Relaxed structures: Hf2ZrW3N6

One point defect at a time was put into Hf2ZrW3N6: Hf vacancy (site 2 of 2); W-on-Hf antisite (site 2 of 2); W vacancy (6-fold site). The perfect cell has 36 atoms. Its lattice was held, and the atoms relaxed.

A neutral Hf vacancy (site 2 of 2) in Hf2ZrW3N6 (P-6), 36-atom cell, relaxed in PBEsol (VASP):
{"group": "R3", "cell": {"a": 9.058, "c": 17.474}, "sites": [["Hf", "3a", 0, 0, 0.1646], ["Hf", "3a", 0, 0, 0.5016], ["Hf", "9b", 0.0107, 0.6699, 0.5], ["N", "9b", 0.1982, 0.7542, 0.5881], ["N", "9b", 0.2, 0.7548, 0.4125], ["N", "9b", 0.2011, 0.7446, 0.0828], ["N", "9b", 0.2018, 0.7474, 0.917], ["N", "9b", 0.2024, 0.7478, 0.7476], ["N", "9b", 0.2027, 0.7455, 0.2522], ["W", "9b", 0.0012, 0.6648, 0], ["W", "9b", 0.0027, 0.3347, 0.2492], ["W", "9b", 0.003, 0.335, 0.0841], ["Zr", "3a", 0, 0, 0.333], ["Zr", "3a", 0, 0, 0.6738], ["Zr", "3a", 0, 0, 0.993]]}

A neutral W-on-Hf antisite (site 2 of 2) in Hf2ZrW3N6 (P-6), 36-atom cell, relaxed in PBEsol (VASP):
{"group": "R3", "cell": {"a": 9.058, "c": 17.474}, "sites": [["Hf", "3a", 0, 0, 0.1668], ["Hf", "3a", 0, 0, 0.5], ["Hf", "9b", 0.0001, 0.6686, 0.8333], ["N", "9b", 0.201, 0.745, 0.2514], ["N", "9b", 0.201, 0.7453, 0.0824], ["N", "9b", 0.2018, 0.746, 0.9178], ["N", "9b", 0.2023, 0.7462, 0.7486], ["N", "9b", 0.2066, 0.1267, 0.751], ["N", "9b", 0.2066, 0.1263, 0.9155], ["W", "3a", 0, 0, 0.8333], ["W", "9b", 0, 0.3327, 0.2507], ["W", "9b", 0.0001, 0.6676, 0], ["W", "9b", 0.0001, 0.3334, 0.7493], ["Zr", "3a", 0, 0, 0.3336], ["Zr", "3a", 0, 0, 0.6671], ["Zr", "3a", 0, 0, 0.9993]]}

A neutral W vacancy (6-fold site) in Hf2ZrW3N6 (P-6), 36-atom cell, relaxed in PBEsol (VASP):
{"group": "R3", "cell": {"a": 9.058, "c": 17.474}, "sites": [["Hf", "3a", 0, 0, 0.1659], ["Hf", "3a", 0, 0, 0.5073], ["Hf", "3a", 0, 0, 0.8267], ["Hf", "9b", 0.0006, 0.3309, 0.1665], ["N", "9b", 0.2002, 0.0766, 0.2515], ["N", "9b", 0.2005, 0.0786, 0.4173], ["N", "9b", 0.2039, 0.0802, 0.0805], ["N", "9b", 0.2049, 0.0825, 0.917], ["N", "9b", 0.2072, 0.4494, 0.2468], ["N", "9b", 0.2073, 0.4489, 0.4204], ["W", "3a", 0, 0, 0.3349], ["W", "3a", 0, 0, 0.998], ["W", "9b", 0.0029, 0.6685, 0.0905], ["W", "9b", 0.0049, 0.6681, 0.9097], ["Zr", "9b", 0.0101, 0.3365, 0.3333]]}
